Relaxed structures: Pb3HfTi2O9

In Pb3HfTi2O9, every Hf atom was replaced by Zr or Sn. Each began in the structure of Pb3HfTi2O9, and the atoms and the lattice relaxed within its symmetry.

Pb3HfTi2O9 (P-3m1), unstable to distortion according to a learned potential, relaxed in PBE (VASP):
{"group": "P-3m1", "cell": {"a": 5.697, "c": 7.05}, "sites": [["Hf", "1a", 0, 0, 0], ["O", "3f", 0, 0.5, 0.5], ["O", "6i", 0.1691, 0.3382, 0.8237], ["Pb", "1b", 0, 0, 0.5], ["Pb", "2d", "1/3", "2/3", 0.213], ["Ti", "2d", "1/3", "2/3", 0.6782]]}

Pb3HfTi2O9 (P-3m1), unstable to distortion according to a learned potential, relaxed in vdW-DF-cx (SIESTA):
{"group": "P-3m1", "cell": {"a": 5.652, "c": 6.948}, "sites": [["Hf", "1a", 0, 0, 0], ["O", "3f", 0, 0.5, 0.5], ["O", "6i", 0.1708, 0.3416, 0.8255], ["Pb", "1b", 0, 0, 0.5], ["Pb", "2d", "1/3", "2/3", 0.182], ["Ti", "2d", "1/3", "2/3", 0.6652]]}

Pb3ZrTi2O9 (P-3m1), unstable to distortion according to a learned potential, relaxed in vdW-DF-cx (SIESTA):
{"group": "P-3m1", "cell": {"a": 5.663, "c": 6.97}, "sites": [["O", "3f", 0, 0.5, 0.5], ["O", "6i", 0.1714, 0.3428, 0.8241], ["Pb", "1b", 0, 0, 0.5], ["Pb", "2d", "1/3", "2/3", 0.1839], ["Ti", "2d", "1/3", "2/3", 0.6647], ["Zr", "1a", 0, 0, 0]]}

Pb3SnTi2O9 (P-3m1), unstable to distortion according to a learned potential, relaxed in vdW-DF-cx (SIESTA):
{"group": "P-3m1", "cell": {"a": 5.65, "c": 6.939}, "sites": [["O", "3f", 0, 0.5, 0.5], ["O", "6i", 0.1711, 0.3422, 0.8247], ["Pb", "1b", 0, 0, 0.5], ["Pb", "2d", "1/3", "2/3", 0.1748], ["Sn", "1a", 0, 0, 0], ["Ti", "2d", "1/3", "2/3", 0.6623]]}
